Trigonal Y3CuAu2 from first principles

Y3CuAu2 was modelled from YCu (Pm-3m) by replacing 66.7% of the Cu by Au in an ordered pattern.

How was it computed?
We optimised the atoms and lattice with plane-wave PBEsol in VASP, keeping the symmetry. For comparison we relaxed it with the machine-learned potential PET-OMAD-S and PBE (ABINIT).

Computing times, on virtual CPUs of a shared server
Method | k-points | One run
PBEsol (VASP) | 9×9×7 | not given
PBE (ABINIT) | 9×9×7 | 3.5 min on 16 CPUs
PET-OMAD-S | n/a | under 1 s on 1 CPU
One run is the wall time to compute the 6-atom cell from scratch, at fixed geometry with those k-points, plus any analysis of its bands, orbitals and charges, which differs between methods.

The thermal expansion is from quasi-harmonic theory to first order, for the perfect crystal. Against 85 measured crystals, PBEsol's mean coefficient was typically 8% off in insulators and 12% in metals, mostly too low, and one time in ten a quarter off or more. The phonons were computed in supercells, with k-meshes of their own and a smearing of 0.3 eV. The learned potential's expansion is only a rough guide: typically 10% off PBEsol's, and at times a third or more. A metal's electrons add a small part, which the learned potential leaves out. The heat capacity is that of harmonic phonons and any free electrons at the static lattice, with the work of expansion. Against 97 measured crystals, PBEsol's heat capacity was typically 1.5% off, and one time in ten 5% or more.

Where are the atoms?
The crystal is trigonal, P-3m1 (No. 164), with a = 4.961 Å, c = 6.109 Å. Its sites are Au 2d (1/3, 2/3, 0.182); Cu 1b (0, 0, 1/2); Y 1a (0, 0, 0), 2d (2/3, 1/3, 0.333).

What does the calculation predict?
Property | PBEsol | PET-OMAD-S | PBE
Formation energy (eV/atom) | −0.655 | −0.650 | −0.674
Volume per atom (Å³) | 21.70 | 21.68 | 22.76
Mean linear thermal expansion coefficient at 300 K (10⁻⁶/K) | 12.3 | 13.6 | n/a
Heat capacity at constant pressure at 300 K (J/(K·mol of atoms)) | 25.4 | 25.0 | n/a

It has no band gap in PBEsol.

What is known of its stability?
At 0 K, PBEsol finds no imaginary vibration at the zone centre.